Relaxed structures: MgCuN

In MgCuN, every Cu atom was replaced by Li, Ag or Au. Each began in the structure of MgCuN, and the atoms and the lattice relaxed within its symmetry.

MgLiN (F-43m), relaxed in PBE (ABINIT):
{"group": "F-43m", "cell": {"a": 5.009}, "sites": [["Li", "4a", 0, 0, 0], ["Mg", "4b", 0, 0, 0.5], ["N", "4d", 0.25, 0.25, 0.75]]}
